Relaxed structures: Ti2SiWC4

In Ti2SiWC4, a fraction x of the Si atoms was replaced by Ge. Every composition used one cell of 16 atoms with 2 of these sites, and the atoms and the lattice relaxed.

Ti2SiWC4 (Cm), relaxed in r2SCAN:
{"group": "Cm", "cell": {"a": 5.598, "b": 3.233, "c": 10.89, "beta": 90.02}, "sites": [["C", "2a", 0.0004, 0, 0.4991], ["C", "2a", 0.1667, 0.5, 0.2411], ["C", "2a", 0.3333, 0, 0.7525], ["C", "2a", 0.4998, 0.5, 0.0142], ["Si", "2a", 0.5, 0.5, 0.1892], ["Ti", "2a", 0.1669, 0.5, 0.4317], ["Ti", "2a", 0.3332, 0, 0.9431], ["W", "2a", 0.4998, 0.5, 0.6811]]}

Ti2SiWC4 (Cm), relaxed in PBEsol:
{"group": "Cm", "cell": {"a": 5.57, "b": 3.217, "c": 10.853, "beta": 90.02}, "sites": [["C", "2a", 0.0004, 0, 0.4992], ["C", "2a", 0.1666, 0.5, 0.2414], ["C", "2a", 0.3333, 0, 0.7526], ["C", "2a", 0.4998, 0.5, 0.0139], ["Si", "2a", 0.5, 0.5, 0.1898], ["Ti", "2a", 0.1669, 0.5, 0.4312], ["Ti", "2a", 0.3332, 0, 0.9426], ["W", "2a", 0.4999, 0.5, 0.6813]]}

Ti4SiGeW2C8 (Cm), relaxed in PBEsol:
{"group": "Cm", "cell": {"a": 22.45, "b": 3.242, "c": 5.615, "beta": 104.42}, "sites": [["C", "2a", 0.0027, 0, 0.0028], ["C", "2a", 0.0068, 0.5, 0.5062], ["C", "2a", 0.1219, 0, 0.4664], ["C", "2a", 0.1229, 0.5, 0.9456], ["C", "2a", 0.2497, 0, 0.2504], ["C", "2a", 0.2507, 0.5, 0.7497], ["C", "2a", 0.375, 0, 0.0433], ["C", "2a", 0.376, 0.5, 0.5405], ["Ge", "2a", 0.0952, 0, 0.0952], ["Si", "2a", 0.0946, 0.5, 0.5952], ["Ti", "2a", 0.2168, 0, 0.5515], ["Ti", "2a", 0.2174, 0.5, 0.0494], ["Ti", "2a", 0.4696, 0, 0.1386], ["Ti", "2a", 0.4708, 0.5, 0.6351], ["W", "2a", 0.3406, 0, 0.3419], ["W", "2a", 0.3415, 0.5, 0.8402]]}

Ti2GeWC4 (Cm), relaxed in r2SCAN:
{"group": "Cm", "cell": {"a": 5.686, "b": 3.283, "c": 10.938, "beta": 90.01}, "sites": [["C", "2a", 0.0002, 0, 0.5014], ["C", "2a", 0.1666, 0.5, 0.248], ["C", "2a", 0.3333, 0, 0.7492], ["C", "2a", 0.4999, 0.5, 0.0054], ["Ge", "2a", 0.5, 0.5, 0.1894], ["Ti", "2a", 0.1668, 0.5, 0.4374], ["Ti", "2a", 0.3332, 0, 0.9389], ["W", "2a", 0.4999, 0.5, 0.6823]]}

Ti2GeWC4 (Cm), relaxed in PBEsol:
{"group": "Cm", "cell": {"a": 5.658, "b": 3.267, "c": 10.898, "beta": 90.01}, "sites": [["C", "2a", 0.0003, 0, 0.5016], ["C", "2a", 0.1666, 0.5, 0.2485], ["C", "2a", 0.3333, 0, 0.7492], ["C", "2a", 0.4999, 0.5, 0.005], ["Ge", "2a", 0.5, 0.5, 0.1897], ["Ti", "2a", 0.1669, 0.5, 0.4372], ["Ti", "2a", 0.3332, 0, 0.9381], ["W", "2a", 0.4999, 0.5, 0.6826]]}
